Relaxed structures: YNbO4

Hydrostatic pressure was applied to YNbO4. The atoms and the lattice relaxed at each pressure.

YNbO4 (P21), at 1.5 GPa, relaxed in PBEsol (Quantum ESPRESSO):
{"group": "P2_1", "cell": {"a": 5.142, "b": 5.171, "c": 5.305, "beta": 97.89}, "sites": [["Nb", "2a", 0.2824, 0.0572, 0.9599], ["O", "2a", 0.0434, 0.3125, 0.062], ["O", "2a", 0.1307, 0.1121, 0.6024], ["O", "2a", 0.4394, 0.78, 0.2087], ["O", "2a", 0.4686, 0.7557, 0.7658], ["Y", "2a", 0.2721, 0.4826, 0.4627]]}

YNbO4 (P21), at 3 GPa, relaxed in PBEsol (Quantum ESPRESSO):
{"group": "P2_1", "cell": {"a": 5.123, "b": 5.164, "c": 5.273, "beta": 97.72}, "sites": [["Nb", "2a", 0.2819, 0.0553, 0.9591], ["O", "2a", 0.0447, 0.3196, 0.0571], ["O", "2a", 0.1339, 0.1069, 0.5976], ["O", "2a", 0.4391, 0.78, 0.21], ["O", "2a", 0.4696, 0.755, 0.7668], ["Y", "2a", 0.2716, 0.4832, 0.4638]]}

YNbO4 (P21), at 6 GPa, relaxed in PBEsol (Quantum ESPRESSO):
{"group": "P2_1", "cell": {"a": 5.085, "b": 5.153, "c": 5.198, "beta": 97.29}, "sites": [["Nb", "2a", 0.2806, 0.0495, 0.9579], ["O", "2a", 0.0495, 0.3385, 0.044], ["O", "2a", 0.1407, 0.0949, 0.5873], ["O", "2a", 0.4385, 0.7795, 0.213], ["O", "2a", 0.4726, 0.7534, 0.769], ["Y", "2a", 0.2699, 0.4841, 0.4669]]}
